Cubic MnFeSn2 from first principles

This crystal was modelled from MnFeAl2 (Fm-3m) by replacing Al by Sn.

We optimised the atoms and lattice with plane-wave r2SCAN in our DFT code, keeping the symmetry. For comparison we relaxed it with the hybrid HSE06 (our DFT code) and PBEsol (our DFT code).

Computing times, on virtual CPUs of a shared Intel Xeon server
Method | k-points | One run
r2SCAN (our DFT code) | 12×12×12 | 2.6 min on 1 CPU
r2SCAN (VASP) | 12×12×12 | not given
PBEsol (our DFT code) | 12×12×12 | 52 s on 1 CPU
r2SCAN (our DFT code, second run) | 12×12×12 | 79 s on 1 CPU
MS1 (VASP) | 12×12×12 | not given
HSE12s (our DFT code) | 10×10×10 | 65 s on 16 CPUs
HSE06 (our DFT code) | 10×10×10 | 74 s on 16 CPUs
PBEsol+DMFT (w2dynamics) | 16×16×16 | not given
One run is the wall time to compute the 4-atom cell from scratch, at fixed geometry with those k-points, plus any analysis of its bands, orbitals and charges, which differs between methods. DMFT's k-points and times are for primitive cells, which can have fewer atoms, and one run covers its bands and all the iterations of its loop.

r2SCAN tends to overstate a metal's moments. The formation energy's elemental references include antiferromagnetic fcc Mn. HSE06 tends to make a metal's bands too wide and its moments too large, so a GGA is often nearer to measurement. The density of states is a broadened average over interpolated bands, and can be 20% or more from the value at the Fermi level itself. Bulk MnFeSn2 was computed with parallel spins. At its relaxed geometry under PBEsol, the lower of two antiparallel starts ends within 15 meV per magnetic atom, so the true order is left open. That test may not hold for r2SCAN, which finds much larger moments.

Cubic, Fm-3m (No. 225), with a = 6.696 Å
Sn 8c (1/4, 1/4, 1/4)
Mn 4a (0, 0, 0)
Fe 4b (0, 0, 1/2)

At 0 K, r2SCAN finds it unstable, with imaginary vibration at the zone centre (down to 46i cm⁻¹), though PBEsol finds no imaginary vibration at the zone centre. In r2SCAN it is unstable against its elements.

Formation energy (eV/atom): r2SCAN gives 0.360, HSE06 gives 0.244, PBEsol gives 0.278
Spin moment per atom (μB): r2SCAN gives 1.64, HSE06 gives 1.79, PBEsol gives 1.06
Volume per atom (Å³): r2SCAN gives 18.77, HSE06 gives 20.25, PBEsol gives 16.01
Bulk modulus (GPa): PBEsol gives 104
Density of states at E_F (states/eV per atom): r2SCAN gives 0.77, HSE06 gives 0.41, PBEsol gives 0.90

It has no band gap in r2SCAN. It has none in HSE12s or HSE06 either. Local-orbital PBEsol in the program SIESTA disagrees on the density of states at E_F, giving 1.15 states/eV per atom. Dynamical mean-field theory (PBEsol+DMFT in w2dynamics; U = 6.6 eV and J = 0.82 eV on Fe d; U = 6 eV and J = 0.76 eV on Mn d) describes the paramagnet at 600 K. Such results depend on U and J. The paramagnet is a bad metal, in which d electrons of Mn scatter too strongly to form quasiparticles, so it has no mass enhancement. It has unscreened d moments of up to 3.4 μB.